Relaxed structures: Ge2Si

In Ge2Si, every Si atom was replaced by C or Sn. Each began in the structure of Ge2Si, and the atoms and the lattice relaxed within its symmetry.

Ge2Si (Imm2), relaxed in PBE (GPAW):
{"group": "Imm2", "cell": {"a": 4.003, "b": 12.008, "c": 5.661}, "sites": [["Ge", "2a", 0, 0, 0.0082], ["Ge", "2b", 0, 0.5, 0.2499], ["Ge", "4d", 0, 0.3304, 0.9959], ["Si", "4d", 0, 0.1672, 0.2501]]}

Ge2Si (Imm2), relaxed in LDA (CP2K):
{"group": "Imm2", "cell": {"a": 3.902, "b": 11.703, "c": 5.516}, "sites": [["Ge", "2a", 0, 0, 0.0064], ["Ge", "2b", 0, 0.5, 0.25], ["Ge", "4d", 0, 0.331, 0.9967], ["Si", "4d", 0, 0.167, 0.2501]]}

Ge2C (Imm2), relaxed in PBE (GPAW):
{"group": "Imm2", "cell": {"a": 3.496, "b": 10.596, "c": 5.022}, "sites": [["C", "4d", 0, 0.1726, 0.248], ["Ge", "2a", 0, 0, 0.0655], ["Ge", "2b", 0, 0.5, 0.2464], ["Ge", "4d", 0, 0.3119, 0.971]]}

Ge2C (Imm2), relaxed in LDA (CP2K):
{"group": "Imm2", "cell": {"a": 3.398, "b": 10.322, "c": 4.891}, "sites": [["C", "4d", 0, 0.1724, 0.2478], ["Ge", "2a", 0, 0, 0.064], ["Ge", "2b", 0, 0.5, 0.2464], ["Ge", "4d", 0, 0.3124, 0.972]]}

Ge2Sn (Imm2), relaxed in LDA (CP2K):
{"group": "Imm2", "cell": {"a": 4.154, "b": 12.458, "c": 5.881}, "sites": [["Ge", "2a", 0, 0, 0.2493], ["Ge", "2b", 0, 0.5, 0.978], ["Ge", "4d", 0, 0.159, 0.0113], ["Sn", "4d", 0, 0.335, 0.25]]}
